Relaxed structures: Zn2SeTe

In Zn2SeTe, a fraction x of the Se atoms was replaced by S. Every composition used one cell of 12 atoms with 3 of these sites, and the atoms and the lattice relaxed.

Zn2STe (P3m1), relaxed in PBE:
{"group": "P3m1", "cell": {"a": 4.111, "c": 6.755}, "sites": [["S", "1b", "1/3", "2/3", 0.876], ["Te", "1c", "2/3", "1/3", 0.3707], ["Zn", "1b", "1/3", "2/3", 0.528], ["Zn", "1c", "2/3", "1/3", 0.9753]]}
